Relaxed structures: Ni6In2SnSb

In Ni6In2SnSb, one Ni atom in 24 (next to 2 In, 6 Ni and 3 Sb) was replaced by Co or Pt. All runs used one cell of 40 atoms, in which the atoms and the lattice relaxed.

Ni6In2SnSb (P-6m2), relaxed in HSE06:
{"group": "P-6m2", "cell": {"a": 4.136, "c": 10.359}, "sites": [["In", "2i", "2/3", "1/3", 0.2517], ["Ni", "1e", "2/3", "1/3", 0], ["Ni", "1f", "2/3", "1/3", 0.5], ["Ni", "2g", 0, 0, 0.1204], ["Ni", "2g", 0, 0, 0.3787], ["Sb", "1c", "1/3", "2/3", 0], ["Sn", "1d", "1/3", "2/3", 0.5]]}

Co substituting for Ni (next to 2 In, 6 Ni and 3 Sb) in Ni6In2SnSb (P-6m2), 1 in 24, relaxed in r2SCAN:
{"group": "P-6m2", "cell": {"a": 8.303, "c": 10.294}, "sites": [["Co", "1a", 0, 0, 0], ["In", "2g", 0, 0, 0.2504], ["In", "6n", 0.0004, 0.5002, 0.2516], ["Ni", "1b", 0, 0, 0.5], ["Ni", "2i", "2/3", "1/3", 0.1219], ["Ni", "2i", "2/3", "1/3", 0.3778], ["Ni", "3j", 0.5007, 0.0014, 0], ["Ni", "3k", 0, 0.5, 0.5], ["Ni", "6n", 0.1667, 0.3334, 0.3779], ["Ni", "6n", 0.1676, 0.3352, 0.1223], ["Sb", "1c", "1/3", "2/3", 0], ["Sb", "3j", 0.331, 0.1655, 0], ["Sn", "1d", "1/3", "2/3", 0.5], ["Sn", "3k", 0.3332, 0.1666, 0.5]]}

Co substituting for Ni (next to 2 In, 6 Ni and 3 Sb) in Ni6In2SnSb (P-6m2), 1 in 24, relaxed in PBEsol:
{"group": "P-6m2", "cell": {"a": 8.274, "c": 10.234}, "sites": [["Co", "1a", 0, 0, 0], ["In", "2g", 0, 0, 0.2503], ["In", "6n", 0.0003, 0.5001, 0.2515], ["Ni", "1b", 0, 0, 0.5], ["Ni", "2i", "2/3", "1/3", 0.1223], ["Ni", "2i", "2/3", "1/3", 0.3774], ["Ni", "3j", 0.5006, 0.0013, 0], ["Ni", "3k", 0, 0.5, 0.5], ["Ni", "6n", 0.1667, 0.3334, 0.3775], ["Ni", "6n", 0.1675, 0.3351, 0.1227], ["Sb", "1c", "1/3", "2/3", 0], ["Sb", "3j", 0.3311, 0.1655, 0], ["Sn", "1d", "1/3", "2/3", 0.5], ["Sn", "3k", 0.3332, 0.1666, 0.5]]}

Co substituting for Ni (next to 2 In, 6 Ni and 3 Sb) in Ni6In2SnSb (P-6m2), 1 in 24, relaxed in HSE06:
{"group": "P-6m2", "cell": {"a": 8.269, "c": 10.348}, "sites": [["Co", "1a", 0, 0, 0], ["In", "2g", 0, 0, 0.2493], ["In", "6n", 0.0006, 0.5003, 0.2513], ["Ni", "1b", 0, 0, 0.5], ["Ni", "2i", "2/3", "1/3", 0.12], ["Ni", "2i", "2/3", "1/3", 0.3783], ["Ni", "3j", 0.5011, 0.0022, 0], ["Ni", "3k", 0.0002, 0.5001, 0.5], ["Ni", "6n", 0.1665, 0.333, 0.3787], ["Ni", "6n", 0.168, 0.336, 0.1205], ["Sb", "1c", "1/3", "2/3", 0], ["Sb", "3j", 0.3296, 0.1648, 0], ["Sn", "1d", "1/3", "2/3", 0.5], ["Sn", "3k", 0.3334, 0.1667, 0.5]]}

Pt substituting for Ni (next to 2 In, 6 Ni and 3 Sb) in Ni6In2SnSb (P-6m2), 1 in 24, relaxed in r2SCAN:
{"group": "P-6m2", "cell": {"a": 8.357, "c": 10.341}, "sites": [["In", "2g", 0, 0, 0.2575], ["In", "6n", 0.0018, 0.5009, 0.2526], ["Ni", "1b", 0, 0, 0.5], ["Ni", "2i", "2/3", "1/3", 0.1256], ["Ni", "2i", "2/3", "1/3", 0.3786], ["Ni", "3j", 0.004, 0.502, 0], ["Ni", "3k", 0.5001, 0.0001, 0.5], ["Ni", "6n", 0.1671, 0.3342, 0.3787], ["Ni", "6n", 0.1703, 0.3406, 0.1235], ["Pt", "1a", 0, 0, 0], ["Sb", "1c", "1/3", "2/3", 0], ["Sb", "3j", 0.3495, 0.1748, 0], ["Sn", "1d", "1/3", "2/3", 0.5], ["Sn", "3k", 0.3336, 0.1668, 0.5]]}

Pt substituting for Ni (next to 2 In, 6 Ni and 3 Sb) in Ni6In2SnSb (P-6m2), 1 in 24, relaxed in PBEsol:
{"group": "P-6m2", "cell": {"a": 8.326, "c": 10.284}, "sites": [["In", "2g", 0, 0, 0.2574], ["In", "6n", 0.0017, 0.5008, 0.2524], ["Ni", "1b", 0, 0, 0.5], ["Ni", "2i", "2/3", "1/3", 0.1259], ["Ni", "2i", "2/3", "1/3", 0.3781], ["Ni", "3j", 0.0043, 0.5021, 0], ["Ni", "3k", 0.5001, 0.0001, 0.5], ["Ni", "6n", 0.1671, 0.3342, 0.3782], ["Ni", "6n", 0.1699, 0.3398, 0.1238], ["Pt", "1a", 0, 0, 0], ["Sb", "1c", "1/3", "2/3", 0], ["Sb", "3j", 0.3494, 0.1747, 0], ["Sn", "1d", "1/3", "2/3", 0.5], ["Sn", "3k", 0.3335, 0.1668, 0.5]]}

Pt substituting for Ni (next to 2 In, 6 Ni and 3 Sb) in Ni6In2SnSb (P-6m2), 1 in 24, relaxed in HSE06:
{"group": "P-6m2", "cell": {"a": 8.325, "c": 10.396}, "sites": [["In", "2g", 0, 0, 0.2572], ["In", "6n", 0.0024, 0.5012, 0.2525], ["Ni", "1b", 0, 0, 0.5], ["Ni", "2i", "2/3", "1/3", 0.1233], ["Ni", "2i", "2/3", "1/3", 0.3792], ["Ni", "3j", 0.0036, 0.5018, 0], ["Ni", "3k", 0.5, 0.0001, 0.5], ["Ni", "6n", 0.1671, 0.3342, 0.3795], ["Ni", "6n", 0.1703, 0.3405, 0.1214], ["Pt", "1a", 0, 0, 0], ["Sb", "1c", "1/3", "2/3", 0], ["Sb", "3j", 0.3495, 0.1747, 0], ["Sn", "1d", "1/3", "2/3", 0.5], ["Sn", "3k", 0.3336, 0.1668, 0.5]]}
